Ta3Ru2CN4 (P3m1)

This crystal was built from Ta3Nb2CN4 (P3m1; itself made from TaN by substitution) by replacing Nb by Zr, then replacing Zr by Ru.

Method
The geometry is from r2SCAN (our DFT code, 500 eV cutoff) under symmetry constraints. Values from the hybrid HSE06 (our DFT code) and PBEsol (our DFT code) follow a separate relaxation.

Computing times, on virtual CPUs of a shared AMD EPYC server
Method | k-points | One run
r2SCAN (our DFT code) | 12×12×2 | 52 s on 1 CPU
PBEsol (our DFT code) | 12×12×2 | 26 s on 1 CPU
r2SCAN+SOC (our DFT code) | 12×12×2 | 1.9 min on 1 CPU
HSE12s (our DFT code) | 11×11×2 | 70 s on 4 CPUs
HSE06 (our DFT code) | 11×11×2 | 60 s on 4 CPUs
One run is the wall time to compute the 10-atom cell from scratch, at fixed geometry with those k-points, plus any analysis of its bands, orbitals and charges, which differs between methods.

A machine-learned potential finds that this structure, once disturbed, distorts and gains at least 114 meV per atom. The formation energy's elemental references include diamond-cubic C. HSE06 tends to make a metal's bands too wide and its moments too large, so a GGA is often nearer to measurement. The density of states is a broadened average over interpolated bands, and can be 20% or more from the value at the Fermi level itself.

Properties
Property | Method and value
Formation energy (eV/atom) | r2SCAN gives −0.363, HSE06 gives −0.278, PBEsol gives −0.385
Volume per atom (Å³) | r2SCAN gives 10.70, HSE06 gives 10.73, PBEsol gives 10.49
Density of states at E_F (states/eV per atom) | r2SCAN gives 0.66, HSE06 gives 0.50, PBEsol gives 0.68
Highest phonon at Γ (cm⁻¹) | PBEsol gives 647

It has no band gap in r2SCAN, and the states at the Fermi level are mainly Ru d. It has none in HSE12s or HSE06 either. Local-orbital WC in the program SIESTA disagrees on the formation energy, giving −0.580 eV/atom. LDA in the program Quantum ESPRESSO disagrees on the formation energy, giving −0.563 eV/atom.

Stability
At 0 K, r2SCAN finds a vibration that is very soft or unstable.

Structure
The crystal is trigonal (P3m1). Its primitive cell in POSCAR format:
Ta3Ru2CN4
1.0
2.9444 0 0
-1.4722 2.5499 0
0 0 14.246
C N Ru Ta
1 4 2 3
Direct
0 0 0.5912
0 0 0.9926
0 0 0.206
0 0 0.3882
0 0 0.8017
0.3333 0.6667 0.104
0.3333 0.6667 0.5089
0.3333 0.6667 0.3009
0.3333 0.6667 0.7005
0.3333 0.6667 0.9059